Crystal record: Hf2ZrNbSe8 (P-3m1)

Hf2ZrNbSe8 was modelled from Hf2ZrNbS8 (P-3m1; itself made from HfS2 by substitution) by replacing S by Se.

Structure relaxed by PBE+D3(BJ) in the program GPAW.

Computing times, on virtual CPUs of a shared server
Method | k-points | One run
PBE+D3(BJ) (GPAW) | 11×11×2 | 2.6 min on 6 CPUs
One run is the wall time to compute the 12-atom cell from scratch, at fixed geometry with those k-points, plus any analysis of its bands, orbitals and charges, which differs between methods.

The density of states is a broadened average over interpolated bands, and can be 20% or more from the value at the Fermi level itself.

Trigonal, P-3m1 (No. 164), with a = 3.650 Å, c = 24.210 Å
Se 2d (2/3, 1/3, 0.1812), 2d (1/3, 2/3, 0.0653), 2d (2/3, 1/3, 0.4324), 2d (1/3, 2/3, 0.3149)
Zr 1b (0, 0, 1/2)
Nb 1a (0, 0, 0)
Hf 2c (0, 0, 0.2481)

Method | Formation energy (eV/atom) | Volume per atom (Å³) | Density of states within 0.4 eV of E_F (states/eV per atom)
PBE+D3(BJ) | −1.190 | 23.27 | 0.27

It has no band gap in PBE+D3(BJ), and the states at the Fermi level are mainly Nb d and Se p.